Monoclinic BaAg2PbSSe3 from first principles

BaAg2PbSSe3 was built from BaAg2GeSSe3 (Cm) by replacing Ge by Pb.

How was it computed?
The geometry is from r2SCAN (VASP, 520 eV cutoff) under symmetry constraints. Values from PBEsol (GPAW) and the machine-learned potential MACE-MPA-0 follow a separate relaxation.

Computing times, on virtual CPUs of a shared Intel Xeon server
Method | k-points | One run
r2SCAN (VASP) | 7×7×7 | not given
PBEsol (GPAW) | 7×7×7 | 3.8 min on 8 CPUs
SCAN (VASP) | 7×7×7 | not given
r2SCAN-L (VASP) | 7×7×7 | not given
HSE06 (VASP) | 4×4×4 | not given
MACE-MPA-0 | n/a | under 1 s on 1 CPU
One run is the wall time to compute the 8-atom cell from scratch, at fixed geometry with those k-points, plus any analysis of its bands, orbitals and charges, which differs between methods.

The formation energy's elemental references include the S8 molecule. Optical values are for the mean permittivity over polarisations, from direct transitions, broadened by 0.1 eV or more, and lack excitons, local fields and phonons. They have a k-mesh of their own (10×10×10), which can leave them a few per cent off. Free electrons have Gaussian fillings of 0.2 eV here, and an assumed damping of 0.1 eV. In tests on known metals, the reflectance of orange or red light was typically 5 points off, but up to 30 in coloured ones such as copper and gold. In tests on known crystals, the index and extinction at 193 nm were typically 0.1 off, and at times 0.6. The density of states is a broadened average over interpolated bands, and can be 20% or more from the value at the Fermi level itself.

Where are the atoms?
The crystal is monoclinic, Cm (No. 8), with a = 8.385 Å, b = 10.267 Å, c = 6.472 Å, β = 127.4°. Its sites are S 2a (0.072, 0, 0.064); Pb 2a (0.477, 0, 0.471); Se 2a (0.501, 0, 0.930), 4b (0.204, 0.2824, 0.504); Ag 4b (0.003, 0.2439, 0.000); Ba 2a (0.995, 0, 0.498).

What is known of its stability?
At 0 K, MACE-MPA-0 finds no imaginary vibration in a supercell of 64 atoms.

What does the calculation predict?
Property | r2SCAN | PBEsol | MACE-MPA-0
Formation energy (eV/atom) | −0.750 | −0.603 | −0.624
Volume per atom (Å³) | 27.66 | 26.56 | 28.35
Reflectance at 589 nm (%) | 19.9 | 27.0 | n/a
Refractive index at 589 nm | 2.29 | 2.81 | n/a
Extinction coefficient at 193 nm | 1.71 | 1.86 | n/a
Bulk modulus (GPa) | n/a | n/a | 36
Density of states at E_F (states/eV per atom) | 0.54 | 0.54 | n/a

It has no band gap in r2SCAN.